Cubic Ba2TiMoO6 from first principles

This crystal was derived from Sr2TiMoO6 (I4/m; itself made from SrMoO3 by substitution) by replacing Sr by Ba.

Method
PBE: plane-wave DFT (VASP), gave the structure
PET-OMat-S: machine-learned potential, relaxed for itself

Computing times, on virtual CPUs of a shared server
Method | k-points | One run
PBE (VASP) | 7×7×7 | 3.1 min on 2 CPUs
rSCAN (VASP) | 7×7×7 | 16 min on 2 CPUs
PET-OMat-S | n/a | under 1 s on 1 CPU
One run is the wall time to compute the 10-atom cell from scratch, at fixed geometry with those k-points, plus any analysis of its bands, orbitals and charges, which differs between methods.

The density of states is a broadened average over interpolated bands, and can be 20% or more from the value at the Fermi level itself.

Structure
The crystal is cubic (Fm-3m). Its primitive cell in POSCAR format:
Ba2TiMoO6
1.0
-2.8668 4.0544 -2.8668
2.8668 4.0544 2.8668
2.8668 -4.0544 -2.8668
O Ti Ba Mo
6 1 2 1
Direct
0.2491 0.2491 0.4982
0.2491 0.7509 0
0.7509 0.2491 0
0.7509 0.7509 0.5018
0.2491 0.2491 0
0.7509 0.7509 0
0.5 0.5 0
0.25 0.75 0.5
0.75 0.25 0.5
0 0 0

Properties
Property | PBE | PET-OMat-S
Formation energy (eV/atom) | −2.735 | n/a
Volume per atom (Å³) | 13.33 | 13.63
Bulk modulus (GPa) | n/a | 152
Density of states at E_F (states/eV per atom) | 0.35 | n/a

It has no band gap in PBE, and the states at the Fermi level are mainly Mo d and Ti d.

Stability
At 0 K, PET-OMat-S finds no imaginary vibration in a supercell of 80 atoms.